Relaxed structures: Cd2Zn3Se5

Films of Cd2Zn3Se5 with (100) faces were cut to different thicknesses. Each has the bulk's composition, and bare surfaces. Indices refer to the conventional cell of the ordered crystal (I-4m2). The in-plane lattice was held at the bulk's, and all atoms relaxed.

The (100) surface of Cd2Zn3Se5 (I-4m2), 4.1 Å film, relaxed in HSE06:
20
Lattice="4.1384 0 0 0 29.6369 0 0 0 15.0447" pbc="T T F"
Se 0 10.391 6.238
Se 0 22.042 6.197
Se 0 4.009 6.3
Se 0 16.021 6.4
Se 0 27.961 6.392
Zn 2.069 3.041 7.133
Cd 2.069 9.22 7.238
Zn 2.069 15.036 7.211
Cd 2.069 20.856 7.17
Zn 2.069 27.016 7.26
Zn 0 0.218 7.834
Zn 0 12.197 7.785
Cd 0 24.039 7.807
Cd 0 6.038 7.874
Zn 0 17.86 7.912
Se 2.069 1.202 8.645
Se 2.069 13.143 8.653
Se 2.069 18.827 8.745
Se 2.069 7.224 8.848
Se 2.069 25.209 8.807

The (100) surface of Cd2Zn3Se5 (I-4m2), 4.1 Å film, relaxed in PBEsol:
20
Lattice="4.0913 0 0 0 29.3122 0 0 0 15.0447" pbc="T T F"
Se 0 10.308 6.241
Se 0 21.794 6.211
Se 0 3.93 6.29
Se 0 15.833 6.371
Se 0 27.675 6.364
Zn 2.045 2.989 7.159
Cd 2.045 9.133 7.25
Zn 2.045 14.871 7.216
Cd 2.045 20.616 7.21
Zn 2.045 26.741 7.251
Zn 0 0.215 7.829
Cd 0 5.96 7.834
Zn 0 12.085 7.794
Cd 0 23.789 7.795
Zn 0 17.645 7.886
Se 2.045 1.177 8.674
Se 2.045 13.019 8.68
Se 2.045 7.138 8.833
Se 2.045 18.586 8.755
Se 2.045 24.964 8.803

The (100) surface of Cd2Zn3Se5 (I-4m2), 4.1 Å film, relaxed in r2SCAN:
20
Lattice="4.1142 0 0 0 29.5827 0 0 0 15.0447" pbc="T T F"
Se 0 10.397 6.235
Se 0 22.003 6.196
Se 0 3.975 6.302
Se 0 15.98 6.4
Se 0 27.915 6.391
Zn 2.057 3.022 7.145
Zn 2.057 15.006 7.218
Cd 2.057 20.813 7.191
Cd 2.057 9.219 7.253
Zn 2.057 26.98 7.267
Zn 0 0.215 7.826
Zn 0 12.188 7.778
Cd 0 24.011 7.791
Cd 0 6.021 7.854
Zn 0 17.814 7.899
Se 2.057 1.188 8.644
Se 2.057 13.123 8.654
Se 2.057 18.766 8.743
Se 2.057 7.212 8.849
Se 2.057 25.188 8.81

The (100) surface of Cd2Zn3Se5 (I-4m2), 6.1 Å film, relaxed in HSE06:
30
Lattice="4.1384 0 0 0 29.6369 0 0 0 17.0895" pbc="T T F"
Se 4.138 22.235 6.235
Se 4.138 4.114 6.283
Se 4.138 10.642 6.361
Se 4.138 16.2 6.397
Se 4.138 28.204 6.398
Cd 2.068 20.836 6.809
Zn 2.069 3.011 6.876
Cd 2.069 9.215 6.852
Zn 2.069 15.066 6.924
Zn 2.069 27.068 6.924
Se 2.069 1.239 8.545
Cd 4.138 5.524 8.545
Se 2.069 7.216 8.545
Zn 4.138 11.808 8.545
Se 2.069 13.252 8.545
Zn 4.138 17.435 8.545
Se 2.069 18.871 8.545
Cd 4.138 23.559 8.545
Se 2.069 25.259 8.545
Zn 4.138 29.437 8.545
Zn 2.069 3.011 10.214
Cd 2.069 9.215 10.237
Zn 2.069 15.066 10.165
Zn 2.069 27.068 10.166
Cd 2.069 20.836 10.28
Se 4.138 10.642 10.729
Se 4.138 16.2 10.692
Se 4.138 28.204 10.692
Se 4.138 4.114 10.807
Se 0 22.235 10.855

The (100) surface of Cd2Zn3Se5 (I-4m2), 6.1 Å film, relaxed in PBEsol:
30
Lattice="4.0913 0 0 0 29.3122 0 0 0 17.0895" pbc="T T F"
Se 4.09 22.008 6.235
Se 4.091 4.064 6.281
Se 4.091 10.542 6.369
Se 4.091 16.03 6.405
Se 4.091 27.91 6.405
Zn 2.045 2.986 6.922
Cd 2.045 9.121 6.91
Cd 2.045 20.623 6.868
Zn 2.045 14.914 6.975
Zn 2.045 26.791 6.973
Se 2.045 1.206 8.545
Cd 4.091 5.419 8.545
Se 2.045 7.105 8.545
Zn 4.091 11.661 8.545
Se 2.045 13.089 8.545
Zn 4.091 17.219 8.545
Se 2.045 18.639 8.545
Cd 4.091 23.28 8.545
Se 2.045 24.973 8.545
Zn 4.091 29.096 8.545
Zn 2.045 14.914 10.114
Zn 2.045 26.791 10.116
Zn 2.045 2.986 10.167
Cd 2.045 9.121 10.18
Cd 2.046 20.623 10.222
Se 4.091 10.542 10.72
Se 4.091 16.03 10.685
Se 4.091 27.91 10.685
Se 4.091 4.064 10.809
Se 0 22.008 10.855

The (100) surface of Cd2Zn3Se5 (I-4m2), 6.1 Å film, relaxed in r2SCAN:
30
Lattice="4.1142 0 0 0 29.5827 0 0 0 17.0895" pbc="T T F"
Se 4.113 22.203 6.232
Se 4.114 4.081 6.279
Se 4.114 10.645 6.37
Se 4.114 16.166 6.404
Se 4.114 28.162 6.406
Cd 2.056 20.799 6.838
Zn 2.057 2.999 6.899
Cd 2.057 9.208 6.884
Zn 2.057 15.047 6.952
Zn 2.057 27.041 6.953
Se 2.057 1.227 8.545
Cd 4.114 5.478 8.545
Se 2.057 7.184 8.545
Zn 4.114 11.793 8.545
Se 2.057 13.23 8.545
Zn 4.114 17.384 8.545
Se 2.057 18.813 8.545
Cd 4.114 23.512 8.545
Se 2.057 25.227 8.545
Zn 4.114 29.379 8.545
Zn 2.056 15.047 10.138
Zn 2.056 27.041 10.137
Zn 2.057 2.999 10.191
Cd 2.057 9.208 10.205
Cd 2.057 20.799 10.252
Se 4.114 10.645 10.72
Se 4.114 16.166 10.685
Se 4.114 28.162 10.684
Se 4.114 4.081 10.811
Se 0 22.203 10.858

The (100) surface of Cd2Zn3Se5 (I-4m2), 8.2 Å film, relaxed in HSE06:
40
Lattice="4.1384 0 0 0 29.6369 0 0 0 19.1342" pbc="T T F"
Se 4.138 22.226 6.135
Se 4.138 4.05 6.214
Se 4.138 10.654 6.272
Se 4.138 16.201 6.355
Se 4.138 28.191 6.427
Cd 2.069 20.902 6.902
Zn 2.069 3.025 6.951
Cd 2.069 9.303 6.973
Zn 2.069 15.122 6.997
Zn 2.069 27.119 7.086
Cd 4.138 5.642 8.297
Cd 4.138 23.675 8.304
Zn 4.138 11.907 8.35
Zn 4.138 17.533 8.398
Zn 4.138 29.533 8.464
Se 2.069 1.297 8.64
Se 2.069 7.277 8.586
Se 2.069 13.302 8.581
Se 2.069 18.926 8.579
Se 2.069 25.304 8.678
Se 4.138 10.486 10.456
Se 4.138 16.115 10.495
Se 4.138 22.095 10.548
Se 4.138 4.108 10.555
Se 4.138 28.12 10.553
Zn 2.069 2.715 10.736
Zn 2.069 14.714 10.67
Cd 2.069 8.856 10.831
Cd 2.069 20.46 10.837
Zn 2.069 26.726 10.784
Zn 4.138 12.301 12.048
Zn 4.138 0.304 12.137
Cd 4.138 6.083 12.233
Zn 4.138 17.843 12.184
Cd 4.138 24.122 12.161
Se 2.069 13.372 12.708
Se 2.069 1.382 12.779
Se 2.069 18.869 12.92
Se 2.069 25.472 12.862
Se 2.069 7.407 12.999

The (100) surface of Cd2Zn3Se5 (I-4m2), 8.2 Å film, relaxed in PBEsol:
40
Lattice="4.0913 0 0 0 29.3122 0 0 0 19.1342" pbc="T T F"
Se 4.091 21.985 6.145
Se 4.091 4.004 6.217
Se 4.091 10.556 6.296
Se 4.091 16.028 6.376
Se 4.091 27.891 6.439
Zn 2.045 3.008 6.997
Cd 2.045 20.688 6.977
Cd 2.045 9.223 7.053
Zn 2.045 14.972 7.059
Zn 2.045 26.842 7.137
Cd 4.091 5.556 8.304
Cd 4.091 23.404 8.309
Zn 4.091 11.774 8.369
Zn 4.091 17.32 8.417
Zn 4.091 29.2 8.47
Se 2.045 1.274 8.648
Se 2.045 7.183 8.614
Se 2.045 13.151 8.606
Se 2.045 18.696 8.603
Se 2.045 25.026 8.694
Se 4.091 10.37 10.44
Se 4.091 4.04 10.532
Se 4.091 15.93 10.487
Se 4.091 21.839 10.521
Se 4.091 27.807 10.528
Zn 2.045 2.664 10.717
Zn 2.045 14.544 10.664
Cd 2.045 8.748 10.825
Cd 2.045 20.212 10.83
Zn 2.045 26.43 10.766
Zn 4.091 12.185 11.997
Zn 4.091 0.316 12.076
Zn 4.091 17.664 12.137
Cd 4.091 23.879 12.081
Cd 4.091 6.031 12.157
Se 2.045 13.235 12.696
Se 2.045 1.372 12.758
Se 2.045 25.212 12.838
Se 2.045 18.66 12.917
Se 2.045 7.328 12.989

The (100) surface of Cd2Zn3Se5 (I-4m2), 8.2 Å film, relaxed in r2SCAN:
40
Lattice="4.1142 0 0 0 29.5827 0 0 0 19.1342" pbc="T T F"
Se 4.113 22.187 6.13
Se 4.113 4.019 6.212
Se 4.113 10.66 6.288
Se 4.113 16.167 6.37
Se 4.113 28.143 6.441
Cd 2.056 20.868 6.941
Zn 2.056 3.016 6.971
Cd 2.056 9.309 7.028
Zn 2.056 15.105 7.027
Zn 2.056 27.087 7.119
Cd 4.113 5.607 8.296
Cd 4.113 23.631 8.297
Zn 4.113 11.898 8.358
Zn 4.113 17.482 8.409
Zn 4.113 29.476 8.469
Se 2.056 1.288 8.64
Se 2.056 7.253 8.602
Se 2.056 13.285 8.589
Se 2.056 18.868 8.586
Se 2.056 25.271 8.689
Se 4.113 10.479 10.446
Se 4.113 4.077 10.548
Se 4.113 16.079 10.494
Se 4.113 22.045 10.532
Se 4.113 28.076 10.545
Zn 2.056 2.691 10.725
Zn 2.056 14.684 10.665
Cd 2.056 8.84 10.837
Cd 2.056 20.398 10.838
Zn 2.056 26.69 10.776
Zn 4.113 12.296 12.015
Zn 4.113 0.313 12.107
Cd 4.113 24.1 12.106
Cd 4.113 6.076 12.194
Zn 4.113 17.807 12.163
Se 2.056 13.351 12.693
Se 2.056 1.376 12.764
Se 2.056 25.451 12.846
Se 2.056 18.81 12.923
Se 2.056 7.396 13.004
